Relaxed structures: FeCo5

In FeCo5, one Fe atom in 4 was replaced by Cr or Ni. All runs used one cell of 24 atoms, in which the atoms and the lattice relaxed.

FeCo5 (R32), spin-polarized, relaxed in r2SCAN (VASP):
{"group": "R32", "cell": {"a": 4.285, "c": 12.278}, "sites": [["Co", "6c", 0, 0, 0.1656], ["Co", "9d", 0, 0.3321, 0], ["Fe", "3b", 0, 0, 0.5]]}

FeCo5 (R32), spin-polarized, relaxed in PBEsol (VASP):
{"group": "R32", "cell": {"a": 4.258, "c": 11.998}, "sites": [["Co", "6c", 0, 0, 0.1677], ["Co", "9d", 0, 0.3312, 0], ["Fe", "3b", 0, 0, 0.5]]}

FeCo5 (R32), spin-polarized, relaxed in optPBE-vdW (VASP):
{"group": "R32", "cell": {"a": 4.332, "c": 12.21}, "sites": [["Co", "6c", 0, 0, 0.1677], ["Co", "9d", 0, 0.3311, 0], ["Fe", "3b", 0, 0, 0.5]]}

Cr substituting for Fe in FeCo5 (R32), 1 in 4, spin-polarized, relaxed in r2SCAN (VASP):
{"group": "R32", "cell": {"a": 8.576, "c": 12.317}, "sites": [["Co", "6c", 0, 0, 0.1651], ["Co", "9d", 0, 0.3383, 0], ["Co", "9d", 0, 0.8346, 0], ["Co", "18f", 0.0024, 0.8337, 0.6681], ["Co", "18f", 0.0039, 0.5023, 0.8345], ["Cr", "3b", 0, 0, 0.5], ["Fe", "9e", 0, 0.5006, 0.5]]}

Cr substituting for Fe in FeCo5 (R32), 1 in 4, spin-polarized, relaxed in PBEsol (VASP) (doubtful):
{"group": "R32", "cell": {"a": 8.515, "c": 11.932}, "sites": [["Co", "6c", 0, 0, 0.1683], ["Co", "9d", 0, 0.3345, 0], ["Co", "9d", 0, 0.8344, 0], ["Co", "18f", 0.0001, 0.5004, 0.1683], ["Co", "18f", 0.001, 0.8332, 0.3347], ["Cr", "3b", 0, 0, 0.5], ["Fe", "9e", 0, 0.4993, 0.5]]}

Cr substituting for Fe in FeCo5 (R32), 1 in 4, spin-polarized, relaxed in optPBE-vdW (VASP) (doubtful):
{"group": "R32", "cell": {"a": 8.665, "c": 12.152}, "sites": [["Co", "6c", 0, 0, 0.1683], ["Co", "9d", 0, 0.3345, 0], ["Co", "9d", 0, 0.8345, 0], ["Co", "18f", 0, 0.5004, 0.8316], ["Co", "18f", 0.0012, 0.8332, 0.3348], ["Cr", "3b", 0, 0, 0.5], ["Fe", "9e", 0, 0.4992, 0.5]]}

Ni substituting for Fe in FeCo5 (R32), 1 in 4, spin-polarized, relaxed in r2SCAN (VASP):
{"group": "R32", "cell": {"a": 8.566, "c": 12.219}, "sites": [["Co", "6c", 0, 0, 0.1664], ["Co", "9d", 0, 0.3324, 0], ["Co", "9d", 0, 0.8339, 0], ["Co", "18f", 0.0023, 0.5017, 0.1678], ["Co", "18f", 0.0031, 0.8353, 0.3361], ["Fe", "9e", 0, 0.4994, 0.5], ["Ni", "3b", 0, 0, 0.5]]}

Ni substituting for Fe in FeCo5 (R32), 1 in 4, spin-polarized, relaxed in PBEsol (VASP):
{"group": "R32", "cell": {"a": 8.512, "c": 11.969}, "sites": [["Co", "6c", 0, 0, 0.1667], ["Co", "9d", 0, 0.3336, 0], ["Co", "9d", 0, 0.8339, 0], ["Co", "18f", 0.0009, 0.5014, 0.1678], ["Co", "18f", 0.0015, 0.834, 0.3346], ["Fe", "9e", 0, 0.4991, 0.5], ["Ni", "3b", 0, 0, 0.5]]}

Ni substituting for Fe in FeCo5 (R32), 1 in 4, spin-polarized, relaxed in optPBE-vdW (VASP):
{"group": "R32", "cell": {"a": 8.66, "c": 12.186}, "sites": [["Co", "6c", 0, 0, 0.1667], ["Co", "9d", 0, 0.3336, 0], ["Co", "9d", 0, 0.8339, 0], ["Co", "18f", 0.001, 0.5015, 0.1679], ["Co", "18f", 0.0017, 0.8342, 0.3347], ["Fe", "9e", 0, 0.4989, 0.5], ["Ni", "3b", 0, 0, 0.5]]}
